Relaxed structures: NbN

In NbN, one N atom in 18 was replaced by C or P. All runs used one cell of 36 atoms, in which the atoms and the lattice relaxed.

P substituting for N in NbN (P63/mmc), 1 in 18, relaxed in PBEsol (VASP):
{"group": "R-3m", "cell": {"a": 8.961, "c": 16.653}, "sites": [["N", "3a", 0, 0, 0], ["N", "6c", 0, 0, 0.1667], ["N", "6c", 0, 0, 0.3297], ["N", "18f", 0, 0.3336, 0], ["N", "18g", 0, 0.3356, 0.5], ["Nb", "18h", 0.0989, 0.5494, 0.2541], ["Nb", "18h", 0.1109, 0.2218, 0.9165], ["Nb", "18h", 0.1109, 0.2219, 0.2491], ["P", "3b", 0, 0, 0.5]]}
